Sn2SiSe2S2 (Cm)

Sn2SiSe2S2 was built from Sn2SiSe4 (Cm) by replacing 50% of the Se by S in an ordered pattern.

Method
The geometry is from HSE06 (VASP, 450 eV cutoff) under symmetry constraints. Values from r2SCAN (VASP) and the machine-learned potential PET-OMAD-S follow a separate relaxation.

Computing times, on virtual CPUs of a shared Intel Xeon server
Method | k-points | One run
HSE06 (VASP) | 3×3×3 | not given
r2SCAN (VASP) | 5×5×5 | not given
mBJ (VASP) | 5×5×5 | not given
TASK (GPAW) | 5×5×5 | 5.6 min on 2 CPUs
PBE0 (PySCF) | 3×3×3 | not given
PET-OMAD-S | n/a | under 1 s on 1 CPU
One run is the wall time to compute the 7-atom cell from scratch, at fixed geometry with those k-points, plus any analysis of its bands, orbitals and charges, which differs between methods. Semilocal runs correct the energies, forces and stresses of HSE06 (VASP) for a coarse k-mesh, and a single run's time leaves them out.

The formation energy's elemental references include the S8 molecule. The HSE06 k-mesh is coarse, which can put its gap about 0.05 eV off.

Structure
data_Sn2SiSe2S2
_symmetry_space_group_name_H-M 'Cm'
_symmetry_Int_Tables_number 8
_cell_length_a 10.02
_cell_length_b 7.839
_cell_length_c 6.209
_cell_angle_alpha 90
_cell_angle_beta 119.4
_cell_angle_gamma 90
loop_
_atom_site_label
_atom_site_fract_x
_atom_site_fract_y
_atom_site_fract_z
Si1 0.6297 0 0.5276
Se1 0.6676 0 0.9249
Se2 0.3891 0 0.1783
S1 0.2257 0.2689 0.5022
Sn1 0.0207 0.2375 0.0352

Stability
At 0 K, PET-OMAD-S finds it unstable, with imaginary vibration in a supercell of 56 atoms (down to 42i cm⁻¹).

Properties
Property | Method and value
Band gap (eV) | HSE06 gives 1.84, r2SCAN gives 0.90
Formation energy (eV/atom) | HSE06 gives −0.472, r2SCAN gives −0.492, PET-OMAD-S gives −0.455
Volume per atom (Å³) | HSE06 gives 30.35, r2SCAN gives 28.89, PET-OMAD-S gives 27.11
Bulk modulus (GPa) | PET-OMAD-S gives 25
Harmonic-mean electron mass (m_e) | HSE06 gives 0.505, r2SCAN gives 0.435
Harmonic-mean hole mass (m_e) | HSE06 gives 0.48

PBEsol in the program GPAW disagrees on the harmonic-mean hole mass, giving 0.21 m_e. PBE0 typically makes a semiconductor's gap 0.5 eV too wide. The hybrid PBE0 in the program PySCF disagrees on the band gap, giving 2.45 eV.